Crystal record: FeIrCdPb (P4mm)

This crystal was derived from FeNiHgPb (P4mm; itself made from NiAl by substitution) by replacing Hg by Cd, then replacing Ni by Ir.

How was it computed?
Structure relaxed by PBEsol in the program VASP. Relaxed separately: the machine-learned potential SevenNet-l3i5.

Computing times, on virtual CPUs of a shared Intel Xeon server
Method | k-points | One run
PBEsol (VASP) | 12×12×6 | 3.3 min on 1 CPU
SevenNet-l3i5 | n/a | under 1 s on 1 CPU
One run is the wall time to compute the 4-atom cell from scratch, at fixed geometry with those k-points, plus any analysis of its bands, orbitals and charges, which differs between methods.

A machine-learned potential finds that this structure, once disturbed, distorts and gains at least 48 meV per atom. The Fermi velocity is from interpolated bands, which at times puts it 10 to 20% too low. The density of states is a broadened average over interpolated bands, and can be 20% or more from the value at the Fermi level itself. Bulk FeIrCdPb was computed with parallel spins. At its relaxed geometry under PBEsol, the lower of two antiparallel starts ends within 15 meV per magnetic atom, so the true order is left open.

Where are the atoms?
The crystal is tetragonal (P4mm). Its primitive cell in extended XYZ format, in Å:
4
Lattice="3.1976 0 0 0 3.1976 0 0 0 6.7118" pbc="T T T"
Fe 0 0 3.433
Ir 0 0 6.671
Cd 1.599 1.599 4.998
Pb 1.599 1.599 1.677

What does the calculation predict?
Property | PBEsol | SevenNet-l3i5
Formation energy (eV/atom) | 0.503 | 0.477
Spin moment per atom (μB) | 0.64 | n/a
Volume per atom (Å³) | 17.16 | 17.87
Bulk modulus (GPa) | n/a | 127
Density of states at E_F (states/eV per atom) | 0.94 | n/a
Mean Fermi velocity (10⁵ m/s) | 2.3 | n/a

It has no band gap in PBEsol, and the states at the Fermi level are mainly Fe d and Ir d.

What is known of its stability?
At 0 K, SevenNet-l3i5 finds no imaginary vibration in a supercell of 16 atoms. In PBEsol it is unstable against its elements.